Relaxed structures: ZnWO4

In ZnWO4, one W atom in 4 was replaced by Se or Re. All runs used one cell of 24 atoms, in which the atoms and the lattice relaxed.

Se substituting for W in ZnWO4 (P2/c), 1 in 4, relaxed in HSE06:
24
Lattice="-4.5754 0 -4.8227 4.7749 0 -4.9119 -4.6752 -5.6889 0.0446" pbc="T T T"
O -3.356 -4.924 -9.176
W -2.127 -3.859 -8.467
Zn 0.175 -1.02 -8.518
O -5.645 -4.924 -7.77
O -1.213 -2.207 -7.53
O -3.163 -3.377 -6.91
O -3.299 -0.797 -6.777
O 1.286 -0.679 -6.85
Se -2.213 -1.898 -6.062
Zn -4.627 -4.721 -6.035
O 3.639 -0.679 -5.363
O -1.126 -0.797 -5.347
O -1.263 -3.377 -5.214
O -5.875 -3.422 -5.07
O 1.435 -2.252 -4.605
O -3.213 -2.207 -4.594
O -3.47 -4.984 -4.376
W -2.299 -3.859 -3.657
Zn 0.075 -1.116 -3.65
O -5.73 -4.984 -2.836
O -1.285 -2.252 -2.696
O -3.326 -3.422 -2.141
Zn -4.573 -4.721 -1.177
W -2.313 -1.783 -1.195

Se substituting for W in ZnWO4 (P2/c), 1 in 4, relaxed in PBEsol:
24
Lattice="-4.5584 0 -4.8397 4.7355 0 -4.9086 -4.647 -5.6629 0.0344" pbc="T T T"
W -2.13 -3.845 -8.49
Zn 0.155 -0.994 -8.53
O -5.616 -4.924 -7.782
O -1.199 -2.202 -7.57
O -3.18 -3.38 -6.93
O 1.25 -0.66 -6.86
Zn -4.598 -4.706 -6.058
Se -2.213 -1.873 -6.075
O 3.618 -0.66 -5.36
O -1.119 -0.76 -5.348
O -1.246 -3.38 -5.221
O -5.835 -3.41 -5.108
O -3.226 -2.202 -4.58
O 1.404 -2.243 -4.596
O -3.477 -4.985 -4.388
O -8.103 -4.924 -4.3
W -2.295 -3.845 -3.661
Zn 0.066 -1.08 -3.656
O -5.685 -4.985 -2.854
O -1.271 -2.243 -2.716
O -3.326 -3.41 -2.134
O 1.252 -0.76 -1.963
Zn -4.563 -4.706 -1.184
W -2.301 -1.778 -1.201

Se substituting for W in ZnWO4 (P2/c), 1 in 4, relaxed in r2SCAN:
24
Lattice="-4.5699 0 -4.8428 4.7406 0 -4.9053 -4.6553 -5.6687 0.0312" pbc="T T T"
W -2.143 -3.857 -8.489
Zn 0.149 -1.002 -8.53
O -5.638 -4.928 -7.785
O -1.215 -2.198 -7.559
O -3.189 -3.384 -6.932
O 1.253 -0.662 -6.861
Zn -4.611 -4.704 -6.061
Se -2.221 -1.869 -6.077
O -1.13 -0.771 -5.354
O 3.615 -0.662 -5.356
O -1.253 -3.384 -5.222
O -5.851 -3.415 -5.103
O -3.227 -2.198 -4.595
O 1.403 -2.243 -4.6
O -3.478 -4.988 -4.393
O -8.115 -4.928 -4.307
W -2.299 -3.857 -3.665
Zn 0.064 -1.085 -3.656
O -5.705 -4.988 -2.856
O -1.275 -2.243 -2.711
O -3.332 -3.415 -2.146
O 1.258 -0.771 -1.957
Zn -4.571 -4.704 -1.187
W -2.306 -1.771 -1.203

Se substituting for W in ZnWO4 (P2/c), 1 in 4, relaxed in r2SCAN+D3(BJ)-ATM:
24
Lattice="-4.5625 0 -4.8407 4.7277 0 -4.8982 -4.6451 -5.6517 0.0287" pbc="T T T"
W -2.143 -3.846 -8.482
Zn 0.144 -0.997 -8.522
O -5.628 -4.918 -7.781
O -1.214 -2.191 -7.553
O -3.188 -3.372 -6.924
O 1.246 -0.655 -6.853
Zn -4.605 -4.694 -6.058
Se -2.219 -1.864 -6.072
O -1.13 -0.764 -5.349
O 3.605 -0.655 -5.349
O -1.251 -3.372 -5.221
O -5.838 -3.404 -5.102
O -3.224 -2.191 -4.592
O 1.394 -2.238 -4.594
O -3.474 -4.978 -4.39
O -8.101 -4.918 -4.306
W -2.295 -3.846 -3.663
Zn 0.062 -1.075 -3.652
O -5.692 -4.978 -2.857
O -1.271 -2.238 -2.711
O -3.329 -3.404 -2.144
O 1.254 -0.764 -1.955
Zn -4.561 -4.694 -1.189
W -2.302 -1.766 -1.203

Re substituting for W in ZnWO4 (P2/c), 1 in 4, spin-polarized, relaxed in HSE06:
24
Lattice="-4.6241 0 -4.8766 4.7706 0 -4.9161 -4.6973 -5.7524 0.0197" pbc="T T T"
W -2.226 -3.924 -8.558
Zn 0.128 -1.042 -8.569
O -5.731 -5.027 -7.809
O -1.21 -2.281 -7.608
O -3.263 -3.462 -7.042
O 1.257 -0.732 -6.88
Zn -4.624 -4.709 -6.091
Re -2.257 -1.858 -6.111
O -1.059 -0.716 -5.413
O 3.623 -0.732 -5.38
O -5.965 -3.475 -5.168
O -1.251 -3.462 -5.179
O -3.304 -2.281 -4.613
O 1.419 -2.269 -4.596
O -8.178 -5.027 -4.373
O -3.477 -5.022 -4.405
W -2.288 -3.924 -3.663
Zn 0.055 -1.067 -3.672
O -5.808 -5.022 -2.9
O -1.309 -2.269 -2.748
O -3.319 -3.475 -2.137
O 1.169 -0.716 -1.931
Zn -4.661 -4.709 -1.214
W -2.33 -1.828 -1.214

Re substituting for W in ZnWO4 (P2/c), 1 in 4, spin-polarized, relaxed in PBEsol:
24
Lattice="-4.5972 0 -4.9177 4.7273 0 -4.9424 -4.6622 -5.6857 0.0124" pbc="T T T"
W -2.188 -3.864 -8.633
Zn 0.114 -0.986 -8.628
O -5.694 -4.972 -7.868
O -1.214 -2.223 -7.727
O -3.227 -3.436 -7.066
O 1.223 -0.687 -6.918
Zn -4.578 -4.684 -6.167
Re -2.25 -1.862 -6.156
O -1.043 -0.743 -5.437
O 3.602 -0.687 -5.42
O -5.898 -3.447 -5.24
O -1.273 -3.436 -5.246
O -3.286 -2.223 -4.586
O 1.388 -2.236 -4.621
O -8.13 -4.972 -4.42
O -3.495 -4.987 -4.436
W -2.311 -3.864 -3.68
Zn 0.049 -1.021 -3.698
O -5.732 -4.987 -2.934
O -1.29 -2.236 -2.774
O -3.329 -3.447 -2.13
O 1.141 -0.743 -1.958
Zn -4.649 -4.684 -1.203
W -2.315 -1.803 -1.226

Re substituting for W in ZnWO4 (P2/c), 1 in 4, spin-polarized, relaxed in r2SCAN:
24
Lattice="-4.6131 0 -4.8909 4.7352 0 -4.9075 -4.6742 -5.732 0.0083" pbc="T T T"
W -2.237 -3.919 -8.572
Zn 0.107 -1.02 -8.574
O -5.714 -5.03 -7.82
O -1.209 -2.267 -7.622
O -3.276 -3.455 -7.049
O 1.224 -0.711 -6.886
Zn -4.612 -4.709 -6.107
Re -2.261 -1.847 -6.12
O -1.06 -0.696 -5.409
O 3.602 -0.711 -5.37
O -5.935 -3.466 -5.193
O -1.246 -3.455 -5.191
O -3.313 -2.267 -4.617
O 1.389 -2.258 -4.589
O -8.156 -5.03 -4.403
O -3.48 -5.022 -4.42
W -2.285 -3.919 -3.668
Zn 0.046 -1.038 -3.674
O -5.776 -5.022 -2.912
O -1.297 -2.258 -2.76
O -3.322 -3.466 -2.139
O 1.152 -0.696 -1.94
Zn -4.644 -4.709 -1.225
W -2.322 -1.813 -1.221

Re substituting for W in ZnWO4 (P2/c), 1 in 4, spin-polarized, relaxed in r2SCAN+D3(BJ)-ATM:
24
Lattice="-4.6057 0 -4.8882 4.7236 0 -4.9011 -4.6647 -5.7156 0.0065" pbc="T T T"
W -2.235 -3.908 -8.566
Zn 0.103 -1.013 -8.566
O -5.705 -5.02 -7.814
O -1.207 -2.262 -7.618
O -3.274 -3.446 -7.042
O 1.219 -0.702 -6.879
Zn -4.604 -4.699 -6.105
Re -2.259 -1.842 -6.115
O -1.059 -0.69 -5.404
O 3.593 -0.702 -5.364
O -5.922 -3.454 -5.192
O -1.243 -3.446 -5.188
O -3.311 -2.262 -4.612
O 1.381 -2.252 -4.583
O -8.142 -5.02 -4.403
O -3.476 -5.013 -4.416
W -2.282 -3.908 -3.664
Zn 0.044 -1.029 -3.671
O -5.765 -5.013 -2.913
O -1.293 -2.252 -2.759
O -3.319 -3.454 -2.137
O 1.148 -0.69 -1.938
Zn -4.637 -4.699 -1.224
W -2.318 -1.806 -1.22
